Sc5AgSeS7 (R3m)

Sc5AgSeS7 was built from Sc5AgS8 (F-43m) by replacing 12.5% of the S by Se in an ordered pattern.

How was it computed?
The geometry is from HSE06 (VASP, 450 eV cutoff) under symmetry constraints. Single-point runs followed with the hybrid SCAN0 (VASP). Values from r2SCAN (VASP) and PBEsol (ABINIT) follow a separate relaxation.

Computing times, on virtual CPUs of a shared Intel Xeon server
Method | k-points | One run
HSE06 (VASP) | 2×2×2 | not given
PBEsol (ABINIT) | 4×4×4 | 2.6 min on 12 CPUs
r2SCAN (VASP) | 4×4×4 | not given
SCAN0 (VASP) | 2×2×2 | not given
One run is the wall time to compute the 14-atom cell from scratch, at fixed geometry with those k-points, plus any analysis of its bands, orbitals and charges, which differs between methods. Semilocal runs correct the energies, forces and stresses of HSE06 (VASP) for a coarse k-mesh, and a single run's time leaves them out.

The formation energy's elemental references include the S8 molecule. SCAN0 is a global hybrid on the meta-GGA SCAN. SCAN0 typically makes a semiconductor's gap 0.7 eV too wide. The HSE06 k-mesh is coarse, which can put its gap about 0.05 eV off.

Where are the atoms?
The crystal is trigonal (R3m). Its primitive cell in extended XYZ format, in Å:
14
Lattice="7.6507 0 0 3.8253 6.5992 0.0094 3.8253 2.2086 6.2467" pbc="T T T"
Se 7.651 2.264 3.885
S 7.651 4.406 0.964
S 9.417 5.426 3.848
S 5.884 5.426 3.848
S 3.825 4.26 0.836
S 3.825 2.223 3.7
S 2.075 1.213 0.842
S 5.575 1.213 0.842
Sc 11.476 6.446 4.749
Sc 7.651 6.714 2.311
Sc 7.651 4.441 5.576
Sc 5.641 3.281 2.295
Sc 9.66 3.281 2.295
Ag 11.476 2.26 6.229

Ag has 4 S at 2.53 to 2.54 Å.

What does the calculation predict?
Band gap (eV): HSE06 gives 2.47, r2SCAN gives 1.74, SCAN0 gives 3.41, PBEsol gives 1.32
Formation energy (eV/atom): HSE06 gives −1.883, r2SCAN gives −1.929, PBEsol gives −1.706
Volume per atom (Å³): HSE06 gives 22.52, r2SCAN gives 22.51, PBEsol gives 21.76
Harmonic-mean electron mass (m_e): r2SCAN gives 0.664, PBEsol gives 0.610
Harmonic-mean hole mass (m_e): r2SCAN gives 0.89, PBEsol gives 0.79

In HSE06 the gap is direct; the conduction edge is mainly Sc d.